Crystal record: NaPbClI2 (P4/mmm)

This crystal was built from CsPbClI2 (P4/mmm; itself made from CsPbI3 by substitution) by replacing Cs by Rb, then replacing Rb by Na.

The geometry is from PBE (VASP, 450 eV cutoff) under symmetry constraints. Single-point runs followed with the hybrid HSE06@PBE (GPAW). Values from the machine-learned potential SevenNet-l3i5 follow a separate relaxation.

Computing times, on virtual CPUs of a shared server
Method | k-points | One run
PBE (VASP) | 4×4×5 | not given
r2SCAN (VASP) | 4×4×5 | not given
HSE06@PBE (GPAW) | 2×2×3 | 32 s on 2 CPUs
SevenNet-l3i5 | n/a | under 1 s on 1 CPU
One run is the wall time to compute the 5-atom cell from scratch, at fixed geometry with those k-points, plus any analysis of its bands, orbitals and charges, which differs between methods.

A machine-learned potential finds that this structure, once disturbed, distorts and gains at least 160 meV per atom. The HSE06@PBE k-mesh misses a band edge, which was reached by a step of 0.45 eV along the PBE bands. Spin-orbit coupling is left out of the properties listed below, though the crystal holds I and Pb. The formation energy's elemental references include the I2 molecule.

The crystal is tetragonal (P4/mmm). Its primitive cell in POSCAR format:
NaPbClI2
1.0
6.3938 0 0
0 6.3938 0
0 0 5.5888
Cl I Na Pb
1 2 1 1
Direct
0 0 0.5
0 0.5 0
0.5 0 0
0.5 0.5 0.5
0 0 0

Na has 8 I at 4.25 Å; Pb has 2 Cl at 2.79 and 4 I at 3.20 Å.

At 0 K, PBE finds it unstable, with imaginary vibration at the zone centre (down to 84i cm⁻¹).

Band gap (eV): PBE gives 1.43, HSE06@PBE gives 1.95
Formation energy (eV/atom): PBE gives −0.954, SevenNet-l3i5 gives −0.947
Volume per atom (Å³): PBE gives 45.69, SevenNet-l3i5 gives 44.96
Bulk modulus (GPa): SevenNet-l3i5 gives 16

In PBE the gap is direct; the valence edge is mainly I p, Pb s and Cl p; the conduction edge is mainly Pb p. Local-orbital LDA in the program SIESTA disagrees on the volume per atom, giving 40.75 Å³. PBEsol+D3 in the program GPAW disagrees on the band gap, giving 0.92 eV.